Relaxed structures: Cd4HfSnO8

Biaxial strain was applied to Cd4HfSnO8 in the (010) plane. Positive strain is tensile. Indices refer to the conventional cell of the ordered crystal (P2/m). The atoms and the rest of the lattice relaxed, so that the only stress is the imposed one.

Cd4HfSnO8 (P2/m), -1% biaxial strain in the (010) plane, relaxed in PBE (VASP):
{"group": "P2/m", "cell": {"a": 5.555, "b": 3.261, "c": 10.191, "beta": 91.19}, "sites": [["Cd", "2n", 0.0531, 0.5, 0.6805], ["Cd", "2n", 0.4476, 0.5, 0.1756], ["Hf", "1g", 0.5, 0, 0.5], ["O", "2m", 0.1443, 0, 0.1894], ["O", "2m", 0.3552, 0, 0.6885], ["O", "2n", 0.2344, 0.5, 0.9597], ["O", "2n", 0.2719, 0.5, 0.4543], ["Sn", "1a", 0, 0, 0]]}

Cd4HfSnO8 (P2/m), -0.5% biaxial strain in the (010) plane, relaxed in PBE (VASP):
{"group": "P2/m", "cell": {"a": 5.583, "b": 3.25, "c": 10.243, "beta": 91.19}, "sites": [["Cd", "2n", 0.0521, 0.5, 0.6806], ["Cd", "2n", 0.4485, 0.5, 0.1755], ["Hf", "1g", 0.5, 0, 0.5], ["O", "2m", 0.1446, 0, 0.1888], ["O", "2m", 0.3547, 0, 0.6879], ["O", "2n", 0.2344, 0.5, 0.9597], ["O", "2n", 0.2724, 0.5, 0.4539], ["Sn", "1a", 0, 0, 0]]}

Cd4HfSnO8 (P2/m), +0.5% biaxial strain in the (010) plane, relaxed in PBE (VASP):
{"group": "P2/m", "cell": {"a": 5.639, "b": 3.229, "c": 10.346, "beta": 91.19}, "sites": [["Cd", "2n", 0.0495, 0.5, 0.6811], ["Cd", "2n", 0.4506, 0.5, 0.1757], ["Hf", "1g", 0.5, 0, 0.5], ["O", "2m", 0.1463, 0, 0.1874], ["O", "2m", 0.3524, 0, 0.6865], ["O", "2n", 0.2337, 0.5, 0.9592], ["O", "2n", 0.274, 0.5, 0.4525], ["Sn", "1a", 0, 0, 0]]}

Cd4HfSnO8 (P2/m), +1% biaxial strain in the (010) plane, relaxed in PBE (VASP):
{"group": "P2/m", "cell": {"a": 5.667, "b": 3.22, "c": 10.397, "beta": 91.19}, "sites": [["Cd", "2n", 0.048, 0.5, 0.6815], ["Cd", "2n", 0.4519, 0.5, 0.176], ["Hf", "1g", 0.5, 0, 0.5], ["O", "2m", 0.1477, 0, 0.1866], ["O", "2m", 0.3507, 0, 0.6856], ["O", "2n", 0.2331, 0.5, 0.9586], ["O", "2n", 0.2751, 0.5, 0.4515], ["Sn", "1a", 0, 0, 0]]}

Cd4HfSnO8 (P2/m), +1% biaxial strain in the (010) plane, other dimensions held, relaxed in PBE (VASP):
{"group": "P2/m", "cell": {"a": 5.667, "b": 3.239, "c": 10.397, "beta": 91.19}, "sites": [["Cd", "2n", 0.0474, 0.5, 0.682], ["Cd", "2n", 0.4524, 0.5, 0.1762], ["Hf", "1g", 0.5, 0, 0.5], ["O", "2m", 0.1495, 0, 0.1862], ["O", "2m", 0.3487, 0, 0.6852], ["O", "2n", 0.232, 0.5, 0.9579], ["O", "2n", 0.2765, 0.5, 0.4507], ["Sn", "1a", 0, 0, 0]]}
